Relaxed structures: Ba6RhPd2Au

In Ba6RhPd2Au, one Rh atom in 4 was replaced by Mn, Zn or Pt. All runs used one cell of 40 atoms, in which the atoms and the lattice relaxed.

Ba6RhPd2Au (R3), relaxed in r2SCAN:
{"group": "R3", "cell": {"a": 7.928, "c": 21.559}, "sites": [["Au", "3a", 0, 0, 0.5898], ["Ba", "9b", 0.0084, 0.3584, 0.6669], ["Ba", "9b", 0.0086, 0.6748, 0.8272], ["Pd", "3a", 0, 0, 0.2407], ["Pd", "3a", 0, 0, 0.7307], ["Rh", "3a", 0, 0, 0.0943]]}

Ba6RhPd2Au (R3), relaxed in PBEsol:
{"group": "R3", "cell": {"a": 7.794, "c": 20.84}, "sites": [["Au", "3a", 0, 0, 0.5907], ["Ba", "9b", 0.0031, 0.6747, 0.8275], ["Ba", "9b", 0.0084, 0.3616, 0.6666], ["Pd", "3a", 0, 0, 0.239], ["Pd", "3a", 0, 0, 0.7304], ["Rh", "3a", 0, 0, 0.0951]]}

Ba6RhPd2Au (R3), relaxed in HSE12s:
{"group": "R3", "cell": {"a": 7.917, "c": 22.582}, "sites": [["Au", "3a", 0, 0, 0.5769], ["Ba", "9b", 0.0124, 0.3415, 0.6671], ["Ba", "9b", 0.0285, 0.6756, 0.8268], ["Pd", "3a", 0, 0, 0.2535], ["Pd", "3a", 0, 0, 0.7467], ["Rh", "3a", 0, 0, 0.0789]]}

Mn substituting for Rh in Ba6RhPd2Au (R3), 1 in 4, spin-polarized, relaxed in r2SCAN:
{"group": "R3", "cell": {"a": 15.998, "c": 21.484}, "sites": [["Au", "3a", 0, 0, 0.4112], ["Au", "9b", 0.1658, 0.3373, 0.7406], ["Ba", "9b", 0.0001, 0.6656, 0.1746], ["Ba", "9b", 0.0069, 0.1654, 0.1717], ["Ba", "9b", 0.0077, 0.8283, 0.335], ["Ba", "9b", 0.0125, 0.8385, 0.0022], ["Ba", "9b", 0.0147, 0.3465, 0.997], ["Ba", "9b", 0.1507, 0.4769, 0.4973], ["Ba", "9b", 0.1677, 0.0031, 0.5092], ["Ba", "9b", 0.172, 0.1592, 0.6683], ["Mn", "3a", 0, 0, 0.8931], ["Pd", "3a", 0, 0, 0.2698], ["Pd", "3a", 0, 0, 0.7732], ["Pd", "9b", 0.0006, 0.4992, 0.2694], ["Pd", "9b", 0.1662, 0.8296, 0.0956], ["Rh", "9b", 0.1657, 0.8323, 0.2398]]}

Mn substituting for Rh in Ba6RhPd2Au (R3), 1 in 4, spin-polarized, relaxed in PBEsol:
{"group": "R3", "cell": {"a": 15.687, "c": 20.805}, "sites": [["Au", "3a", 0, 0, 0.4101], ["Au", "9b", 0.1672, 0.3376, 0.741], ["Ba", "9b", 0.0008, 0.1666, 0.5081], ["Ba", "9b", 0.0012, 0.3199, 0.3316], ["Ba", "9b", 0.003, 0.6691, 0.5068], ["Ba", "9b", 0.0044, 0.1634, 0.1717], ["Ba", "9b", 0.0069, 0.826, 0.3347], ["Ba", "9b", 0.0141, 0.8423, 0.0014], ["Ba", "9b", 0.1533, 0.4804, 0.4993], ["Ba", "9b", 0.1713, 0.1582, 0.6685], ["Mn", "3a", 0, 0, 0.8949], ["Pd", "3a", 0, 0, 0.2699], ["Pd", "3a", 0, 0, 0.7716], ["Pd", "9b", 0.1664, 0.334, 0.6024], ["Pd", "9b", 0.1668, 0.8307, 0.096], ["Rh", "9b", 0.1659, 0.8321, 0.2394]]}

Zn substituting for Rh in Ba6RhPd2Au (R3), 1 in 4, relaxed in r2SCAN:
{"group": "R3", "cell": {"a": 15.987, "c": 21.508}, "sites": [["Au", "3a", 0, 0, 0.4119], ["Au", "9b", 0.1661, 0.3378, 0.7422], ["Ba", "9b", 0.0007, 0.3207, 0.3308], ["Ba", "9b", 0.0028, 0.6674, 0.174], ["Ba", "9b", 0.0073, 0.8286, 0.3346], ["Ba", "9b", 0.0088, 0.1669, 0.1715], ["Ba", "9b", 0.0101, 0.8393, 0.0011], ["Ba", "9b", 0.154, 0.4798, 0.4986], ["Ba", "9b", 0.1683, 0.4974, 0.1755], ["Ba", "9b", 0.1708, 0.1606, 0.6688], ["Pd", "3a", 0, 0, 0.2688], ["Pd", "3a", 0, 0, 0.7749], ["Pd", "9b", 0.1659, 0.3339, 0.6017], ["Pd", "9b", 0.1662, 0.8302, 0.0928], ["Rh", "9b", 0.1658, 0.8321, 0.2412], ["Zn", "3a", 0, 0, 0.8948]]}

Zn substituting for Rh in Ba6RhPd2Au (R3), 1 in 4, relaxed in PBEsol:
{"group": "R3", "cell": {"a": 15.695, "c": 20.842}, "sites": [["Au", "3a", 0, 0, 0.4103], ["Au", "9b", 0.1667, 0.3378, 0.7411], ["Ba", "9b", 0.0005, 0.1665, 0.508], ["Ba", "9b", 0.0014, 0.3199, 0.3311], ["Ba", "9b", 0.0022, 0.6685, 0.5069], ["Ba", "9b", 0.0045, 0.1638, 0.172], ["Ba", "9b", 0.0071, 0.8262, 0.335], ["Ba", "9b", 0.0135, 0.8421, 0.0024], ["Ba", "9b", 0.1534, 0.48, 0.4983], ["Ba", "9b", 0.1706, 0.1591, 0.668], ["Pd", "3a", 0, 0, 0.2701], ["Pd", "3a", 0, 0, 0.7725], ["Pd", "9b", 0.1671, 0.831, 0.0957], ["Pd", "9b", 0.1673, 0.3361, 0.6019], ["Rh", "9b", 0.1661, 0.8321, 0.2396], ["Zn", "3a", 0, 0, 0.8961]]}

Pt substituting for Rh in Ba6RhPd2Au (R3), 1 in 4, relaxed in r2SCAN:
{"group": "R3", "cell": {"a": 15.85, "c": 21.769}, "sites": [["Au", "3a", 0, 0, 0.4125], ["Au", "9b", 0.002, 0.5001, 0.4126], ["Ba", "9b", 0.0033, 0.3266, 0.3323], ["Ba", "9b", 0.0047, 0.668, 0.173], ["Ba", "9b", 0.0051, 0.1685, 0.1732], ["Ba", "9b", 0.0053, 0.8277, 0.3334], ["Ba", "9b", 0.0075, 0.8412, 0.0029], ["Ba", "9b", 0.1621, 0.4947, 0.1729], ["Ba", "9b", 0.1641, 0.0052, 0.8376], ["Ba", "9b", 0.1716, 0.1612, 0.6645], ["Pd", "3a", 0, 0, 0.267], ["Pd", "3a", 0, 0, 0.7504], ["Pd", "9b", 0.1672, 0.8324, 0.0922], ["Pd", "9b", 0.168, 0.8317, 0.5991], ["Pt", "3a", 0, 0, 0.9196], ["Rh", "9b", 0.0001, 0.5001, 0.9064]]}

Pt substituting for Rh in Ba6RhPd2Au (R3), 1 in 4, relaxed in PBEsol:
{"group": "R3", "cell": {"a": 15.614, "c": 20.878}, "sites": [["Au", "3a", 0, 0, 0.4093], ["Au", "9b", 0.1659, 0.3333, 0.7422], ["Ba", "9b", 0.0013, 0.6643, 0.1724], ["Ba", "9b", 0.002, 0.1645, 0.1724], ["Ba", "9b", 0.0025, 0.17, 0.506], ["Ba", "9b", 0.0038, 0.323, 0.3327], ["Ba", "9b", 0.005, 0.8243, 0.3335], ["Ba", "9b", 0.0108, 0.8457, 0.0013], ["Ba", "9b", 0.1661, 0.4948, 0.5042], ["Ba", "9b", 0.1703, 0.1569, 0.6662], ["Pd", "3a", 0, 0, 0.2692], ["Pd", "3a", 0, 0, 0.7622], ["Pd", "9b", 0.1672, 0.8326, 0.0947], ["Pd", "9b", 0.1673, 0.8327, 0.6023], ["Pt", "3a", 0, 0, 0.9099], ["Rh", "9b", 0.1667, 0.3336, 0.2383]]}

Pt substituting for Rh in Ba6RhPd2Au (R3), 1 in 4, relaxed in HSE06 (doubtful: the cells may differ in a second way, such as a distortion that only some of them made, so their differences needn't come from the stated change):
{"group": "R3", "cell": {"a": 15.857, "c": 22.652}, "sites": [["Au", "3a", 0, 0, 0.4217], ["Au", "9b", 0.0008, 0.4998, 0.4228], ["Ba", "9b", 0.0052, 0.3348, 0.3323], ["Ba", "9b", 0.0065, 0.8353, 0.3329], ["Ba", "9b", 0.0139, 0.6763, 0.1735], ["Ba", "9b", 0.0143, 0.1763, 0.1733], ["Ba", "9b", 0.1598, 0.0065, 0.838], ["Ba", "9b", 0.1628, 0.4866, 0.1738], ["Ba", "9b", 0.1645, 0.6702, 0.3322], ["Ba", "9b", 0.166, 0.165, 0.001], ["Pd", "3a", 0, 0, 0.2549], ["Pd", "3a", 0, 0, 0.7459], ["Pd", "9b", 0.1672, 0.8324, 0.082], ["Pd", "9b", 0.1674, 0.8325, 0.5868], ["Pt", "3a", 0, 0, 0.9234], ["Rh", "9b", 0.1666, 0.8328, 0.2525]]}

Pt substituting for Rh in Ba6RhPd2Au (R3), 1 in 4, relaxed in HSE12s:
{"group": "R3", "cell": {"a": 15.866, "c": 22.638}, "sites": [["Au", "3a", 0, 0, 0.4239], ["Au", "9b", 0.0003, 0.4999, 0.4236], ["Ba", "9b", 0.0057, 0.3355, 0.3325], ["Ba", "9b", 0.0071, 0.8368, 0.3331], ["Ba", "9b", 0.0145, 0.6769, 0.1735], ["Ba", "9b", 0.0148, 0.1769, 0.173], ["Ba", "9b", 0.16, 0.0063, 0.8379], ["Ba", "9b", 0.1629, 0.4859, 0.1739], ["Ba", "9b", 0.1642, 0.6701, 0.3326], ["Ba", "9b", 0.1665, 0.1646, 0.0006], ["Pd", "3a", 0, 0, 0.2525], ["Pd", "3a", 0, 0, 0.7463], ["Pd", "9b", 0.167, 0.8327, 0.586], ["Pd", "9b", 0.1672, 0.8322, 0.08], ["Pt", "3a", 0, 0, 0.9228], ["Rh", "9b", 0.1668, 0.8331, 0.2545]]}
